Relaxed structures: Ta2NbWSe8

Biaxial strain was applied to Ta2NbWSe8 in the (010) plane. Positive strain is tensile. Indices refer to the conventional cell of the ordered crystal (Pmm2). The atoms and the rest of the lattice relaxed, so that the only stress is the imposed one.

Ta2NbWSe8 (Pmm2), relaxed in rev-vdW-DF2 (VASP):
{"group": "Pmm2", "cell": {"a": 3.409, "b": 12.933, "c": 5.922}, "sites": [["Nb", "1c", 0.5, 0, 0.173], ["Se", "2g", 0, 0.1326, 0.3337], ["Se", "2g", 0, 0.3727, 0.6702], ["Se", "2h", 0.5, 0.1295, 0.8338], ["Se", "2h", 0.5, 0.3695, 0.1632], ["Ta", "1a", 0, 0, 0.6599], ["Ta", "1b", 0, 0.5, 0.3279], ["W", "1d", 0.5, 0.5, 0.8374]]}

Ta2NbWSe8 (Pmm2), +1.5% biaxial strain in the (010) plane, relaxed in r2SCAN+rVV10 (VASP):
{"group": "Pmm2", "cell": {"a": 3.47, "b": 12.948, "c": 6.032}, "sites": [["Nb", "1c", 0.5, 0, 0.1775], ["Se", "2g", 0, 0.1306, 0.3333], ["Se", "2g", 0, 0.3758, 0.6707], ["Se", "2h", 0.5, 0.1255, 0.8344], ["Se", "2h", 0.5, 0.3728, 0.1628], ["Ta", "1a", 0, 0, 0.6551], ["Ta", "1b", 0, 0.5, 0.3276], ["W", "1d", 0.5, 0.5, 0.8375]]}

Ta2NbWSe8 (Pmm2), +1.5% biaxial strain in the (010) plane, relaxed in rev-vdW-DF2 (VASP):
{"group": "Pmm2", "cell": {"a": 3.46, "b": 12.85, "c": 6.01}, "sites": [["Nb", "1c", 0.5, 0, 0.1742], ["Se", "2g", 0, 0.1324, 0.3334], ["Se", "2g", 0, 0.373, 0.6709], ["Se", "2h", 0.5, 0.1287, 0.8337], ["Se", "2h", 0.5, 0.3704, 0.1629], ["Ta", "1a", 0, 0, 0.6584], ["Ta", "1b", 0, 0.5, 0.3291], ["W", "1d", 0.5, 0.5, 0.8366]]}

Ta2NbWSe8 (Pmm2), +3% biaxial strain in the (010) plane, relaxed in r2SCAN+rVV10 (VASP):
{"group": "Pmm2", "cell": {"a": 3.522, "b": 12.888, "c": 6.121}, "sites": [["Nb", "1c", 0.5, 0, 0.1777], ["Se", "2g", 0, 0.13, 0.3334], ["Se", "2g", 0, 0.3764, 0.6712], ["Se", "2h", 0.5, 0.125, 0.8341], ["Se", "2h", 0.5, 0.3736, 0.1624], ["Ta", "1a", 0, 0, 0.6549], ["Ta", "1b", 0, 0.5, 0.3283], ["W", "1d", 0.5, 0.5, 0.837]]}

Ta2NbWSe8 (Pmm2), +3% biaxial strain in the (010) plane, relaxed in rev-vdW-DF2 (VASP):
{"group": "Pmm2", "cell": {"a": 3.511, "b": 12.746, "c": 6.099}, "sites": [["Nb", "1c", 0.5, 0, 0.175], ["Se", "2g", 0, 0.1322, 0.3335], ["Se", "2g", 0, 0.3733, 0.6713], ["Se", "2h", 0.5, 0.1282, 0.8336], ["Se", "2h", 0.5, 0.3709, 0.1624], ["Ta", "1a", 0, 0, 0.6576], ["Ta", "1b", 0, 0.5, 0.3297], ["W", "1d", 0.5, 0.5, 0.8361]]}

Ta2NbWSe8 (Pmm2), +4.5% biaxial strain in the (010) plane, relaxed in r2SCAN+rVV10 (VASP):
{"group": "Pmm2", "cell": {"a": 3.573, "b": 12.785, "c": 6.21}, "sites": [["Nb", "1c", 0.5, 0, 0.1777], ["Se", "2g", 0, 0.1297, 0.3336], ["Se", "2g", 0, 0.3765, 0.6716], ["Se", "2h", 0.5, 0.1249, 0.8338], ["Se", "2h", 0.5, 0.374, 0.162], ["Ta", "1a", 0, 0, 0.6548], ["Ta", "1b", 0, 0.5, 0.3288], ["W", "1d", 0.5, 0.5, 0.8366]]}

Ta2NbWSe8 (Pmm2), +4.5% biaxial strain in the (010) plane, relaxed in rev-vdW-DF2 (VASP):
{"group": "Pmm2", "cell": {"a": 3.562, "b": 12.663, "c": 6.188}, "sites": [["Nb", "1c", 0.5, 0, 0.1754], ["Se", "2g", 0, 0.1318, 0.3336], ["Se", "2g", 0, 0.3738, 0.6717], ["Se", "2h", 0.5, 0.1278, 0.8334], ["Se", "2h", 0.5, 0.3715, 0.162], ["Ta", "1a", 0, 0, 0.6572], ["Ta", "1b", 0, 0.5, 0.33], ["W", "1d", 0.5, 0.5, 0.8358]]}

Ta2NbWSe8 (Pmm2), +4.5% biaxial strain in the (010) plane, other dimensions held, relaxed in r2SCAN+rVV10 (VASP):
{"group": "Pmm2", "cell": {"a": 3.573, "b": 13.009, "c": 6.21}, "sites": [["Nb", "1c", 0.5, 0, 0.1778], ["Se", "2g", 0, 0.1277, 0.3338], ["Se", "2g", 0, 0.3785, 0.6713], ["Se", "2h", 0.5, 0.123, 0.834], ["Se", "2h", 0.5, 0.3759, 0.162], ["Ta", "1a", 0, 0, 0.6551], ["Ta", "1b", 0, 0.5, 0.3283], ["W", "1d", 0.5, 0.5, 0.8366]]}

Ta2NbWSe8 (Pmm2), +4.5% biaxial strain in the (010) plane, other dimensions held, relaxed in rev-vdW-DF2 (VASP):
{"group": "Pmm2", "cell": {"a": 3.562, "b": 12.933, "c": 6.188}, "sites": [["Nb", "1c", 0.5, 0, 0.1753], ["Se", "2g", 0, 0.1293, 0.3339], ["Se", "2g", 0, 0.3762, 0.6713], ["Se", "2h", 0.5, 0.1255, 0.8336], ["Se", "2h", 0.5, 0.3739, 0.1619], ["Ta", "1a", 0, 0, 0.6578], ["Ta", "1b", 0, 0.5, 0.3295], ["W", "1d", 0.5, 0.5, 0.8359]]}
